Relaxed structures: In2GaAs3

Films of In2GaAs3 with (11-20) faces were cut to different thicknesses. Each has the bulk's composition, and bare surfaces. Indices refer to the conventional cell of the ordered crystal (P3m1). On the cubic axes of the simpler crystal in which Ga and In aren't told apart, (11-20) is of the type {110}. The in-plane lattice was held at the bulk's, and all atoms relaxed.

The (11-20) surface of In2GaAs3 (P3m1), 8.5 Å film, relaxed in PBE (GPAW):
24
Lattice="10.4807 0 0 0 7.3991 0 0 0 19.4109" pbc="T T F"
As 6.998 1.203 6.121
As 3.334 6.125 6.152
As 0.169 3.729 6.428
In 4.468 0.993 6.921
In 8.07 3.46 6.987
Ga 1.06 5.96 7.111
In 7.814 0.132 8.442
In 4.214 5.049 8.447
Ga 0.811 2.595 8.576
As 0.022 0.146 8.721
As 3.319 2.555 8.711
As 6.883 5.048 8.712
As 6.883 1.349 10.699
As 0.022 3.846 10.69
As 3.319 6.254 10.7
Ga 0.811 6.295 10.835
In 4.214 1.349 10.964
In 7.814 3.832 10.969
Ga 1.06 2.261 12.3
In 8.07 7.159 12.424
In 4.468 4.693 12.49
As 0.169 0.029 12.983
As 3.334 2.425 13.258
As 6.998 4.902 13.29

The (11-20) surface of In2GaAs3 (P3m1), 10.7 Å film, relaxed in PBE (GPAW):
30
Lattice="10.4807 0 0 0 7.3991 0 0 0 21.5479" pbc="T T F"
As 7.042 1.145 6.138
As 3.349 6.08 6.172
As 0.196 3.7 6.472
In 4.494 0.959 6.865
In 8.086 3.429 6.934
Ga 1.077 5.942 7.12
In 7.832 0.128 8.507
In 4.195 5.046 8.512
As 3.324 2.543 8.617
Ga 0.815 2.591 8.648
As 6.87 5.05 8.606
As 0.034 0.139 8.72
In 4.281 1.315 10.774
As 6.955 1.292 10.774
As 0.056 3.793 10.774
In 7.832 3.81 10.774
As 3.331 6.22 10.774
Ga 0.821 6.252 10.774
As 0.034 0.139 12.828
As 3.324 2.543 12.931
Ga 0.815 2.591 12.9
As 6.87 5.05 12.942
In 7.832 0.128 13.041
In 4.195 5.046 13.036
Ga 1.077 5.942 14.428
In 8.086 3.429 14.614
In 4.494 0.959 14.683
As 0.196 3.7 15.076
As 7.042 1.145 15.41
As 3.349 6.08 15.376
